Crystal record: Pt2CoSi (Fmmm)

Pt2CoSi was built from Pt2NiGe (Fmmm) by replacing Ge by Si, then replacing Ni by Co.

VASP relaxed the cell in r2SCAN, with PBE PAW potentials (Si, Co, Pt), a 500 eV cutoff, Gaussian smearing of 0.1 eV. A copy was also relaxed with PBEsol (VASP) and the machine-learned potential PET-OMat-S.

Computing times, on virtual CPUs of a shared Intel Xeon server
Method | k-points | One run
r2SCAN (VASP) | 9×9×9 | not given
PBEsol (VASP) | 9×9×9 | not given
v2-sregTM (VASP) | 9×9×9 | not given
PET-OMat-S | n/a | under 1 s on 1 CPU
PBEsol+DMFT (w2dynamics) | 8×8×8 | 6.1 min on 8 CPUs
One run is the wall time to compute the 8-atom cell from scratch, at fixed geometry with those k-points, plus any analysis of its bands, orbitals and charges, which differs between methods. DMFT's k-points and times are for primitive cells, which can have fewer atoms, and one run covers its bands and all the iterations of its loop.

r2SCAN tends to overstate a metal's moments. The density of states is a broadened average over interpolated bands, and can be 20% or more from the value at the Fermi level itself. Bulk Pt2CoSi was computed with parallel spins. At its relaxed geometry under PBEsol, the lower of two antiparallel starts ends within 15 meV per magnetic atom, so the true order is left open. That test may not hold for r2SCAN, which finds much larger moments.

Formation energy (eV/atom): r2SCAN gives −0.445, PBEsol gives −0.507, PET-OMat-S gives −0.435
Spin moment per atom (μB): r2SCAN gives 0.42, PBEsol gives 0.25
Volume per atom (Å³): r2SCAN gives 13.40, PBEsol gives 13.06, PET-OMat-S gives 13.60
Bulk modulus (GPa): PET-OMat-S gives 207
Density of states at E_F (states/eV per atom): r2SCAN gives 0.43, PBEsol gives 0.58

It has no band gap in r2SCAN, and the states at the Fermi level are mainly Co d and Pt d. Dynamical mean-field theory (PBEsol+DMFT in w2dynamics; U = 7.3 eV and J = 0.88 eV on Co d) describes the paramagnet at 600 K. Such results depend on U and J. The paramagnet is a Fermi liquid. It has a mass enhancement of 1.9 and no large unscreened d moment.

At 0 K, PET-OMat-S finds no imaginary vibration in a supercell of 64 atoms.

The crystal is orthorhombic (Fmmm). Its primitive cell in extended XYZ format, in Å:
8
Lattice="0 3.6946 3.9529 3.6708 0 3.9529 3.6708 3.6946 0" pbc="T T T"
Co 3.671 2.362 3.953
Co 3.671 5.028 3.953
Si 3.671 3.695 2.028
Si 3.671 3.695 5.877
Pt 1.835 1.847 1.976
Pt 5.506 5.542 5.929
Pt 1.378 3.695 3.953
Pt 5.964 3.695 3.953